Relaxed structures from a DFT study of Ni on Ti's site in SrTiO3 (Pm-3m)

They can include metastable forms and reference structures, such as a clean host or a free molecule. Learned potentials proposed many of the starting structures, and made any amorphous part.

A periodic cell (1 Ni, 36 O, 12 Sr and 11 Ti atoms, charge -4, net moment 4 μB), relaxed in HSE06:
60
Lattice="3.9067 7.8133 3.9067 3.9067 3.9067 -7.8133 -3.9067 7.8133 -3.9067" pbc="T T T"
Ni 1.94 13.682 -9.767
O 1.924 7.777 -9.615
O -0.032 9.764 -9.612
O 2.12 9.902 -7.876
Sr -0.002 11.717 -7.866
Sr 3.895 7.787 -7.802
Sr 3.874 11.762 -7.827
Sr 3.876 15.601 -7.815
O 1.757 13.536 -7.734
O -0.007 9.748 -6.061
O 3.823 5.844 -6.046
O 1.927 7.751 -6.027
O 3.908 13.679 -6.016
O 1.96 15.654 -6.014
Ti 1.994 5.885 -5.865
Ti 5.842 9.729 -5.865
Ti 1.943 9.757 -5.86
Ti 1.9 13.636 -5.886
Ti 5.841 13.674 -5.871
Ti -1.942 9.8 -5.821
O 1.922 3.894 -5.696
O -0.031 5.86 -5.667
O -1.968 7.802 -5.707
O 5.848 7.897 -5.697
O 3.896 9.772 -5.68
O 1.954 11.767 -5.673
O 0.04 13.695 -5.627
O -1.787 9.924 -3.987
O 2.128 6.006 -3.902
Sr -3.883 7.821 -3.893
Sr -0.052 7.819 -3.893
Sr 3.94 7.801 -3.916
O 6.006 9.944 -3.91
Sr -0.005 11.712 -3.869
Sr 3.892 11.708 -3.902
O 5.669 13.5 -3.915
O 2.129 13.843 -3.87
Sr 3.9 15.633 -3.934
O 1.77 9.616 -3.849
O -0.066 5.826 -2.173
O 1.944 3.848 -2.147
O -1.977 7.752 -2.134
O 3.917 9.771 -2.12
O 1.961 11.748 -2.101
O -0.022 13.694 -2.137
Ti 1.945 5.853 -1.955
Ti 1.89 9.728 -1.973
Ti 1.968 13.672 -1.96
Ti -1.931 5.904 -1.947
Ti 5.838 9.761 -1.939
O -0.025 1.933 -1.783
O 1.945 7.861 -1.76
O 0.052 9.802 -1.752
O 1.748 5.707 0.006
Sr 3.89 7.816 0.015
O 5.682 9.602 -0.022
O 2.127 9.927 0.026
Sr 3.898 11.723 -0.018
O 1.741 13.51 -0.023
O 1.924 7.824 1.782

A periodic cell (36 O, 12 Sr and 12 Ti atoms), relaxed in HSE06:
60
Lattice="3.9067 7.8133 3.9067 3.9067 3.9067 -7.8133 -3.9067 7.8133 -3.9067" pbc="T T T"
O 0.01 9.768 -9.756
O 1.973 7.823 -9.74
O 1.969 15.637 -9.748
Sr -0.036 11.716 -7.859
O 1.961 5.859 -7.801
O -1.949 9.764 -7.797
O 1.963 9.781 -7.796
O 1.957 13.67 -7.799
Ti 1.906 5.854 -5.914
O 3.918 5.867 -5.859
O 1.961 7.824 -5.857
Ti -2.003 9.757 -5.91
O 0.018 9.777 -5.857
Ti 1.902 9.761 -5.915
O 0.015 13.673 -5.851
Ti 1.903 13.665 -5.9
O 1.96 15.63 -5.852
O 1.966 3.906 -5.838
O 0.013 5.862 -5.849
O -1.937 7.816 -5.841
O 3.923 9.77 -5.847
O 1.971 11.728 -5.841
O 3.921 13.684 -5.85
Sr 3.864 15.62 -3.951
O -1.948 5.857 -3.893
O 1.961 5.872 -3.889
Sr -0.04 7.807 -3.947
Sr 3.873 7.804 -3.949
O -1.948 9.778 -3.893
O 1.956 9.764 -3.89
O 5.87 9.778 -3.889
Sr -0.038 11.711 -3.946
Sr 3.866 11.718 -3.946
O 1.966 13.688 -3.891
Ti -1.996 5.842 -2.002
Ti 1.905 5.849 -2.009
O -1.949 7.821 -1.952
Ti -1.991 9.756 -1.998
Ti 1.922 9.755 -2.008
Ti 5.823 9.758 -2.011
Ti 1.898 13.662 -2
O 0.012 1.955 -1.942
O 1.96 3.917 -1.947
O 0.014 5.872 -1.947
O 1.965 7.822 -1.932
O 0.011 9.769 -1.946
O 3.919 9.776 -1.944
O 1.962 11.726 -1.946
O 0.017 13.683 -1.947
Sr -0.033 3.897 -0.036
O 1.963 5.86 0.017
Sr -0.036 7.81 -0.041
Sr 3.87 7.81 -0.048
O 1.965 9.782 0.018
Sr -0.035 11.708 -0.038
Sr 3.869 11.713 -0.046
Ti 1.899 5.853 1.898
Ti 1.9 9.752 1.896
O 1.967 7.822 1.964
Sr 3.872 7.809 3.869

A periodic cell (1 Ni, 36 O, 12 Sr and 11 Ti atoms, charge -1, net moment 1 μB), relaxed in HSE06:
60
Lattice="3.9067 7.8133 3.9067 3.9067 3.9067 -7.8133 -3.9067 7.8133 -3.9067" pbc="T T T"
O 0.011 9.773 -9.778
O 1.956 15.584 -9.753
O 1.987 5.863 -7.818
O 1.964 9.795 -7.821
Sr 0.027 11.74 -7.842
Sr 3.873 11.741 -7.843
Sr 3.874 15.603 -7.84
O 1.958 13.655 -7.713
O 1.963 3.916 -5.871
O 0.015 5.85 -5.864
Ti 1.992 5.864 -5.86
O 1.955 7.815 -5.887
O 3.902 9.747 -5.85
Ti 5.856 9.744 -5.858
O 0.012 9.771 -5.898
Ti 1.948 9.77 -5.863
O 5.853 11.702 -5.863
Ti 1.95 13.668 -5.887
Ti 5.856 13.674 -5.862
O 3.93 5.863 -5.849
Ti -1.955 9.769 -5.837
O 1.967 11.705 -5.817
O 3.919 13.678 -5.811
O 1.951 15.633 -5.831
O -1.957 9.784 -4.01
O -1.939 5.874 -3.908
O 1.97 5.888 -3.91
Sr -3.876 7.835 -3.884
Sr -0.032 7.834 -3.887
Sr 3.939 7.791 -3.93
O 1.936 9.738 -3.902
O 5.845 9.753 -3.908
Sr -0.027 11.697 -3.877
Sr 3.907 11.718 -3.9
O 1.949 13.659 -3.88
Sr 3.903 15.625 -3.905
O -1.946 3.926 -1.951
O 1.94 3.924 -1.997
Ti -1.951 5.881 -1.958
O 0.004 5.878 -1.965
Ti 1.958 5.855 -1.954
O -1.957 7.854 -1.968
Ni -1.953 9.765 -1.955
O -0.023 9.761 -1.962
Ti 1.918 9.757 -1.959
O 3.894 9.775 -1.952
Ti 1.962 13.671 -1.972
O 1.956 15.62 -1.987
O 3.897 5.855 -1.917
O 1.952 7.811 -1.925
Ti 5.853 9.762 -1.939
O 1.944 11.708 -1.944
O -0.013 13.667 -1.944
Sr 0.031 3.882 0.024
O 1.942 5.83 0.009
Sr 3.909 7.812 0
O 1.919 9.763 0.006
O 5.866 9.781 -0.039
Sr 3.906 11.716 -0.009
O 3.893 9.761 1.901

A periodic cell (1 Ni, 36 O, 12 Sr and 11 Ti atoms), relaxed in DD-RSH-CAM:
60
Lattice="3.9067 7.8133 3.9067 3.9067 3.9067 -7.8133 -3.9067 7.8133 -3.9067" pbc="T T T"
O 1.944 11.792 -9.756
O 0.012 9.759 -9.73
Sr 0.049 11.777 -7.879
O 1.938 13.686 -7.871
O 1.947 5.869 -7.805
O 1.985 9.776 -7.81
O 1.988 3.906 -5.858
Ti 1.923 5.866 -5.867
O 3.993 5.875 -5.872
O -1.92 7.813 -5.854
O 1.956 7.812 -5.855
Ti -1.962 9.773 -5.895
O 0.011 9.787 -5.868
Ti 1.94 9.766 -5.87
O 1.997 11.728 -5.877
Ti 1.937 13.664 -5.851
O 3.925 13.702 -5.883
O 1.944 15.635 -5.853
O 0.033 5.833 -5.836
O 3.924 9.736 -5.82
O 5.849 11.707 -5.846
O 0.017 13.661 -5.84
Sr 3.953 7.755 -3.974
O 1.93 1.955 -3.877
O 1.998 5.848 -3.898
O -1.963 5.881 -3.903
Sr -3.85 7.881 -3.852
Sr -0.061 7.872 -3.862
O 1.927 9.786 -3.898
O 5.889 9.751 -3.895
Sr -0.063 11.664 -3.863
Sr 3.895 11.723 -3.918
O 1.994 13.68 -3.921
Sr 3.897 15.629 -3.914
O -1.919 9.758 -3.823
O -1.917 3.928 -1.954
Ti -1.955 5.839 -1.955
O 0.011 5.899 -1.982
Ti 1.943 5.858 -1.975
Ni -1.947 9.769 -1.952
Ti 1.963 9.758 -1.974
O 3.899 9.802 -1.969
Ti 5.872 9.768 -1.995
O -1.924 11.653 -1.954
O 0.014 13.686 -1.981
O 0.01 1.931 -1.918
O 1.933 3.907 -1.924
O 1.974 7.824 -1.946
O -0.051 9.756 -1.93
O 1.939 11.728 -1.942
Ti 1.917 13.673 -1.943
Sr -0.057 7.866 -0.061
Sr -0.058 11.662 -0.064
O 1.945 5.857 0.013
Sr 3.902 7.814 -0.015
O 1.982 9.765 0.009
Sr 3.9 11.721 -0.012
Sr 0.055 3.847 0.051
Ti 1.933 5.882 1.927
Ti 1.943 9.768 1.939

A periodic cell (1 Ni, 36 O, 12 Sr and 11 Ti atoms, charge -1, net moment 3 μB), relaxed in DD-RSH-CAM:
60
Lattice="3.9067 7.8133 3.9067 3.9067 3.9067 -7.8133 -3.9067 7.8133 -3.9067" pbc="T T T"
O 1.957 5.85 -7.798
O 1.957 9.732 -7.799
Sr 0.029 11.739 -7.845
O 1.94 13.676 -7.817
Sr 3.878 15.604 -7.84
O 0.014 5.849 -5.854
O 3.938 5.843 -5.865
Ti 1.971 5.864 -5.852
O 5.849 7.928 -5.856
O 0.004 9.745 -5.866
Ti 1.954 9.765 -5.865
Ti 5.859 9.756 -5.856
O 1.924 11.724 -5.869
Ti 1.945 13.664 -5.889
O 3.894 13.673 -5.86
Ti 5.858 13.673 -5.861
O 1.935 15.63 -5.876
O 5.856 15.592 -5.854
O 3.893 17.546 -5.853
O 1.964 3.908 -5.835
O -1.935 7.81 -5.844
O 1.98 7.806 -5.847
Ti -1.949 9.77 -5.832
O 3.89 9.816 -5.847
Sr -0.005 3.902 -3.898
O 1.971 5.855 -3.904
Sr -3.88 7.834 -3.88
Sr -0.028 7.833 -3.873
Sr 3.932 7.79 -3.941
O -1.941 9.764 -3.904
O 1.935 9.773 -3.909
O 5.86 9.811 -3.891
Sr -0.031 11.698 -3.878
Sr 3.909 11.72 -3.916
O 1.961 13.69 -3.911
Sr 3.91 15.625 -3.914
O 1.945 17.564 -3.903
O 0.012 1.954 -1.954
O 0.016 5.811 -1.967
Ti -1.956 5.87 -1.958
O -1.943 7.698 -1.957
O 1.926 7.821 -1.966
Ni -1.954 9.766 -1.954
Ti 1.932 9.756 -1.963
O 3.892 9.778 -1.959
O 1.942 11.719 -1.979
O 0.013 13.707 -1.961
Ti 1.952 13.671 -1.963
O 1.983 3.903 -1.945
Ti 1.949 5.855 -1.95
O 3.903 5.883 -1.948
O -0.032 9.784 -1.949
Ti 5.857 9.763 -1.945
Sr 0.025 3.886 0.026
O 1.949 5.895 -0.015
Sr -0.027 7.831 -0.027
Sr 3.9 7.812 0.007
O 1.949 9.777 -0.016
O 1.953 13.63 -0.016
O 1.958 7.849 1.947

A periodic cell (1 Ni, 36 O, 12 Sr and 11 Ti atoms, charge -4, net moment 4 μB), relaxed in DD-RSH-CAM:
60
Lattice="3.9067 7.8133 3.9067 3.9067 3.9067 -7.8133 -3.9067 7.8133 -3.9067" pbc="T T T"
Ti 1.949 9.795 -9.768
Ni 1.942 13.665 -9.768
O 1.955 7.797 -9.601
O -0.01 9.746 -9.582
Sr -0.021 11.724 -7.853
Sr 3.914 7.771 -7.801
O 2.132 9.91 -7.828
Sr 3.862 15.614 -7.828
O 1.757 13.525 -7.719
O 3.816 5.82 -6.07
O 1.932 7.749 -6.054
O -0.08 9.739 -6.099
O 3.901 13.698 -6.027
O 1.939 15.641 -6.007
Ti 1.991 5.892 -5.851
Ti 5.818 9.723 -5.861
Ti 1.94 9.77 -5.861
Ti 1.922 13.641 -5.895
Ti 5.858 13.668 -5.853
Ti -1.927 9.798 -5.84
O 1.917 3.878 -5.719
O -0.042 5.854 -5.694
O -1.99 7.785 -5.711
O 5.862 7.887 -5.679
O 1.94 11.794 -5.662
O -0.007 13.694 -5.656
O 3.962 9.801 -5.632
O 2.111 6.003 -3.981
O -1.785 9.898 -4.001
Sr -3.893 7.832 -3.904
Sr -0.055 7.824 -3.901
Sr 3.932 7.806 -3.924
O 1.756 9.63 -3.898
O 6.049 9.926 -3.877
Sr -0.023 11.72 -3.858
Sr 3.893 11.713 -3.895
O 5.656 13.515 -3.935
O 2.103 13.839 -3.877
Sr 3.906 15.622 -3.925
O 1.919 3.842 -2.146
O -0.024 5.849 -2.131
O -1.965 7.716 -2.111
O 3.914 9.772 -2.147
O 1.96 11.736 -2.113
O 0.008 13.677 -2.105
Ti 1.943 5.864 -1.953
Ti 1.953 13.679 -1.97
Ti 1.895 9.745 -1.95
Ti 5.825 9.765 -1.948
O -0.035 1.943 -1.794
O 1.96 7.888 -1.787
O 0.072 9.787 -1.765
Sr -0.008 7.84 -0.014
Sr 3.886 7.804 0.024
O 5.651 9.6 -0.04
O 2.122 9.939 0.011
Sr 3.903 11.731 -0.01
O 1.781 13.498 0.003
O 1.763 5.728 0.078
O 1.956 7.853 1.806

A periodic cell (1 Ni, 36 O, 12 Sr and 11 Ti atoms, charge -2, net moment 2 μB), relaxed in DD-RSH-CAM:
60
Lattice="3.9067 7.8133 3.9067 3.9067 3.9067 -7.8133 -3.9067 7.8133 -3.9067" pbc="T T T"
O 1.895 7.804 -9.691
O 0.012 9.837 -9.677
Sr 0.015 7.826 -7.829
O 2.069 9.85 -7.804
Sr 0.028 11.746 -7.846
O 1.861 13.599 -7.717
O 3.822 5.805 -5.959
O 0.025 9.717 -5.985
O 3.921 13.613 -5.95
Ti 2.004 5.87 -5.861
O 2.029 7.846 -5.937
Ti 1.966 9.778 -5.87
Ti 1.953 13.676 -5.902
O 2.039 15.646 -5.933
O 1.87 3.926 -5.772
O -0.009 5.965 -5.759
O -2.009 7.829 -5.794
O 5.8 7.933 -5.77
Ti -1.932 9.8 -5.823
O 3.91 9.885 -5.775
O 1.883 11.73 -5.752
O -1.832 9.877 -4.007
Sr 0.008 3.926 -3.907
O 2.044 5.97 -3.899
Sr -3.871 7.846 -3.895
Sr 3.938 7.808 -3.929
Sr -0.007 7.852 -3.892
O 1.891 9.692 -3.917
O 5.975 9.896 -3.904
Sr -0.003 11.73 -3.886
Sr 3.923 11.737 -3.914
O 5.76 13.616 -3.91
O 2.064 13.768 -3.883
O 2.053 3.934 -2.066
O 3.947 9.695 -2.061
O 0.02 13.637 -2.05
O 0.026 5.778 -2.043
Ti -1.947 5.905 -1.968
Ti 1.962 5.882 -1.951
O -1.864 7.729 -2.048
Ni -1.941 9.784 -1.955
Ti 1.927 9.793 -1.96
O 2.067 11.734 -2.047
Ti 1.987 13.702 -1.973
O 0.017 2.049 -1.871
O 1.908 7.817 -1.881
Ti 5.847 9.775 -1.94
O 0.112 9.858 -1.861
O 3.91 5.948 -1.834
Sr 0.03 3.902 0.02
O 1.867 5.814 -0.011
Sr 3.916 7.835 0.006
Sr -0.004 7.85 -0.031
O 5.781 9.708 -0.028
O 2.084 9.86 -0.002
Sr -0.012 11.724 -0.016
O 1.871 13.578 -0.01
O 2.046 7.861 1.87
Ti 1.964 9.783 1.949
Ti 1.968 5.848 1.962
